Relaxed structures: VO2

In VO2, every O atom was replaced by S or Se. Each began in the structure of VO2, and the atoms and the lattice relaxed within its symmetry.

VO2 (P42/mnm), spin-polarized, relaxed in PBEsol (VASP):
{"group": "P4_2/mnm", "cell": {"a": 4.54, "c": 2.807}, "sites": [["O", "4f", 0.2011, 0.7989, 0.5], ["V", "2a", 0, 0, 0]]}

VS2 (P42/mnm), relaxed in PBEsol (VASP):
{"group": "P4_2/mnm", "cell": {"a": 5.66, "c": 3.127}, "sites": [["S", "4f", 0.2062, 0.7938, 0.5], ["V", "2a", 0, 0, 0]]}

VSe2 (P42/mnm), spin-polarized, relaxed in PBEsol (VASP):
{"group": "P4_2/mnm", "cell": {"a": 5.975, "c": 3.29}, "sites": [["Se", "4f", 0.2076, 0.7924, 0.5], ["V", "2a", 0, 0, 0]]}

VSe2 (P42/mnm), spin-polarized, relaxed in r2SCAN (VASP) (doubtful):
{"group": "P4_2/mnm", "cell": {"a": 5.914, "c": 3.692}, "sites": [["Se", "4f", 0.1988, 0.8012, 0.5], ["V", "2a", 0, 0, 0]]}
